Relaxed structures: Ta2CuAl5

One point defect at a time was put into Ta2CuAl5: Al vacancy (next to 8 Al and 4 Ta); Cu vacancy; Ta vacancy (next to 12 Al). The perfect cell has 32 atoms. Its lattice was held, and the atoms relaxed.

Ta2CuAl5 (P4/mmm), relaxed in r2SCAN (our DFT code):
{"group": "P4/mmm", "cell": {"a": 3.805, "c": 8.545}, "sites": [["Al", "1c", 0.5, 0.5, 0], ["Al", "4i", 0, 0.5, 0.2585], ["Cu", "1b", 0, 0, 0.5], ["Ta", "1a", 0, 0, 0], ["Ta", "1d", 0.5, 0.5, 0.5]]}

Ta2CuAl5 (P4/mmm), relaxed in PBEsol (our DFT code):
{"group": "P4/mmm", "cell": {"a": 3.798, "c": 8.527}, "sites": [["Al", "1c", 0.5, 0.5, 0], ["Al", "4i", 0, 0.5, 0.2591], ["Cu", "1b", 0, 0, 0.5], ["Ta", "1a", 0, 0, 0], ["Ta", "1d", 0.5, 0.5, 0.5]]}

Ta2CuAl5 (P4/mmm), relaxed in GAM (VASP):
{"group": "P4/mmm", "cell": {"a": 3.807, "c": 8.486}, "sites": [["Al", "1c", 0.5, 0.5, 0], ["Al", "4i", 0, 0.5, 0.2559], ["Cu", "1b", 0, 0, 0.5], ["Ta", "1a", 0, 0, 0], ["Ta", "1d", 0.5, 0.5, 0.5]]}

Ta2CuAl5 (P4/mmm), relaxed in r2SCAN+SOC (our DFT code):
{"group": "P4/mmm", "cell": {"a": 3.805, "c": 8.541}, "sites": [["Al", "1c", 0.5, 0.5, 0], ["Al", "4i", 0, 0.5, 0.2584], ["Cu", "1b", 0, 0, 0.5], ["Ta", "1a", 0, 0, 0], ["Ta", "1d", 0.5, 0.5, 0.5]]}

A neutral Al vacancy (next to 8 Al and 4 Ta) in Ta2CuAl5 (P4/mmm), 32-atom cell, relaxed in r2SCAN (our DFT code):
{"group": "I4/mmm", "cell": {"a": 7.61, "c": 17.089}, "sites": [["Al", "2a", 0, 0, 0], ["Al", "4c", 0, 0.5, 0], ["Al", "16n", 0, 0.2487, 0.3729], ["Al", "16n", 0, 0.2505, 0.1289], ["Cu", "8f", 0.25, 0.25, 0.25], ["Ta", "4d", 0, 0.5, 0.25], ["Ta", "4e", 0, 0, 0.2512], ["Ta", "8h", 0.2489, 0.2489, 0]]}

A neutral Al vacancy (next to 8 Al and 4 Ta) in Ta2CuAl5 (P4/mmm), 32-atom cell, relaxed in PBEsol (our DFT code):
{"group": "I4/mmm", "cell": {"a": 7.596, "c": 17.055}, "sites": [["Al", "2a", 0, 0, 0], ["Al", "4c", 0, 0.5, 0], ["Al", "16n", 0, 0.2485, 0.3727], ["Al", "16n", 0, 0.2506, 0.1292], ["Cu", "8f", 0.25, 0.25, 0.25], ["Ta", "4d", 0, 0.5, 0.25], ["Ta", "4e", 0, 0, 0.2512], ["Ta", "8h", 0.2496, 0.2496, 0]]}

A neutral Al vacancy (next to 8 Al and 4 Ta) in Ta2CuAl5 (P4/mmm), 32-atom cell, relaxed in GAM (VASP):
{"group": "I4/mmm", "cell": {"a": 7.613, "c": 16.973}, "sites": [["Al", "2a", 0, 0, 0], ["Al", "4c", 0, 0.5, 0], ["Al", "16n", 0, 0.2486, 0.3725], ["Al", "16n", 0, 0.2508, 0.1271], ["Cu", "8f", 0.25, 0.25, 0.25], ["Ta", "4d", 0, 0.5, 0.25], ["Ta", "4e", 0, 0, 0.25], ["Ta", "8h", 0.2465, 0.2465, 0.5]]}

A neutral Al vacancy (next to 8 Al and 4 Ta) in Ta2CuAl5 (P4/mmm), 32-atom cell, relaxed in r2SCAN+SOC (our DFT code):
{"group": "I4/mmm", "cell": {"a": 7.609, "c": 17.081}, "sites": [["Al", "2a", 0, 0, 0], ["Al", "4c", 0, 0.5, 0], ["Al", "16n", 0, 0.2486, 0.3728], ["Al", "16n", 0, 0.2506, 0.1288], ["Cu", "8f", 0.25, 0.25, 0.25], ["Ta", "4d", 0, 0.5, 0.25], ["Ta", "4e", 0, 0, 0.2511], ["Ta", "8h", 0.2493, 0.2493, 0]]}

A neutral Cu vacancy in Ta2CuAl5 (P4/mmm), 32-atom cell, relaxed in r2SCAN (our DFT code):
{"group": "I4/mmm", "cell": {"a": 7.61, "c": 17.089}, "sites": [["Al", "8f", 0.25, 0.25, 0.25], ["Al", "16n", 0, 0.2488, 0.3797], ["Al", "16n", 0, 0.2503, 0.121], ["Cu", "2b", 0, 0, 0.5], ["Cu", "4c", 0, 0.5, 0], ["Ta", "4d", 0, 0.5, 0.25], ["Ta", "4e", 0, 0, 0.2497], ["Ta", "8h", 0.2478, 0.2478, 0]]}

A neutral Cu vacancy in Ta2CuAl5 (P4/mmm), 32-atom cell, relaxed in PBEsol (our DFT code):
{"group": "I4/mmm", "cell": {"a": 7.596, "c": 17.055}, "sites": [["Al", "8f", 0.25, 0.25, 0.25], ["Al", "16n", 0, 0.2491, 0.3799], ["Al", "16n", 0, 0.25, 0.1206], ["Cu", "2b", 0, 0, 0.5], ["Cu", "4c", 0, 0.5, 0], ["Ta", "4d", 0, 0.5, 0.25], ["Ta", "4e", 0, 0, 0.2496], ["Ta", "8h", 0.248, 0.248, 0]]}

A neutral Cu vacancy in Ta2CuAl5 (P4/mmm), 32-atom cell, relaxed in GAM (VASP):
{"group": "I4/mmm", "cell": {"a": 7.613, "c": 16.973}, "sites": [["Al", "8f", 0.25, 0.25, 0.25], ["Al", "16n", 0, 0.249, 0.1235], ["Al", "16n", 0, 0.2503, 0.3791], ["Cu", "2b", 0, 0, 0.5], ["Cu", "4c", 0, 0.5, 0], ["Ta", "4d", 0, 0.5, 0.25], ["Ta", "4e", 0, 0, 0.251], ["Ta", "8h", 0.2419, 0.2419, 0]]}

A neutral Cu vacancy in Ta2CuAl5 (P4/mmm), 32-atom cell, relaxed in r2SCAN+SOC (our DFT code):
{"group": "I4/mmm", "cell": {"a": 7.609, "c": 17.081}, "sites": [["Al", "8f", 0.25, 0.25, 0.25], ["Al", "16n", 0, 0.2488, 0.3797], ["Al", "16n", 0, 0.2502, 0.1211], ["Cu", "2b", 0, 0, 0.5], ["Cu", "4c", 0, 0.5, 0], ["Ta", "4d", 0, 0.5, 0.25], ["Ta", "4e", 0, 0, 0.2498], ["Ta", "8h", 0.2476, 0.2476, 0]]}

A neutral Ta vacancy (next to 12 Al) in Ta2CuAl5 (P4/mmm), 32-atom cell, relaxed in r2SCAN (our DFT code):
{"group": "I4/mmm", "cell": {"a": 7.61, "c": 17.089}, "sites": [["Al", "8h", 0.2384, 0.2384, 0], ["Al", "16n", 0, 0.2431, 0.372], ["Al", "16n", 0, 0.2695, 0.1315], ["Cu", "4d", 0, 0.5, 0.25], ["Cu", "4e", 0, 0, 0.2209], ["Ta", "2b", 0, 0, 0.5], ["Ta", "4c", 0, 0.5, 0], ["Ta", "8f", 0.25, 0.25, 0.25]]}

A neutral Ta vacancy (next to 12 Al) in Ta2CuAl5 (P4/mmm), 32-atom cell, relaxed in PBEsol (our DFT code):
{"group": "I4/mmm", "cell": {"a": 7.596, "c": 17.055}, "sites": [["Al", "8h", 0.2375, 0.2375, 0], ["Al", "16n", 0, 0.2431, 0.3716], ["Al", "16n", 0, 0.2686, 0.1317], ["Cu", "4d", 0, 0.5, 0.25], ["Cu", "4e", 0, 0, 0.2225], ["Ta", "2b", 0, 0, 0.5], ["Ta", "4c", 0, 0.5, 0], ["Ta", "8f", 0.25, 0.25, 0.25]]}

A neutral Ta vacancy (next to 12 Al) in Ta2CuAl5 (P4/mmm), 32-atom cell, relaxed in GAM (VASP):
{"group": "I4/mmm", "cell": {"a": 7.613, "c": 16.973}, "sites": [["Al", "8h", 0.2328, 0.2328, 0], ["Al", "16n", 0, 0.2461, 0.3729], ["Al", "16n", 0, 0.26, 0.1293], ["Cu", "4d", 0, 0.5, 0.25], ["Cu", "4e", 0, 0, 0.2399], ["Ta", "2b", 0, 0, 0.5], ["Ta", "4c", 0, 0.5, 0], ["Ta", "8f", 0.25, 0.25, 0.25]]}

A neutral Ta vacancy (next to 12 Al) in Ta2CuAl5 (P4/mmm), 32-atom cell, relaxed in r2SCAN+SOC (our DFT code):
{"group": "I4/mmm", "cell": {"a": 7.609, "c": 17.081}, "sites": [["Al", "8h", 0.2384, 0.2384, 0], ["Al", "16n", 0, 0.2431, 0.372], ["Al", "16n", 0, 0.2694, 0.1314], ["Cu", "4d", 0, 0.5, 0.25], ["Cu", "4e", 0, 0, 0.2209], ["Ta", "2b", 0, 0, 0.5], ["Ta", "4c", 0, 0.5, 0], ["Ta", "8f", 0.25, 0.25, 0.25]]}
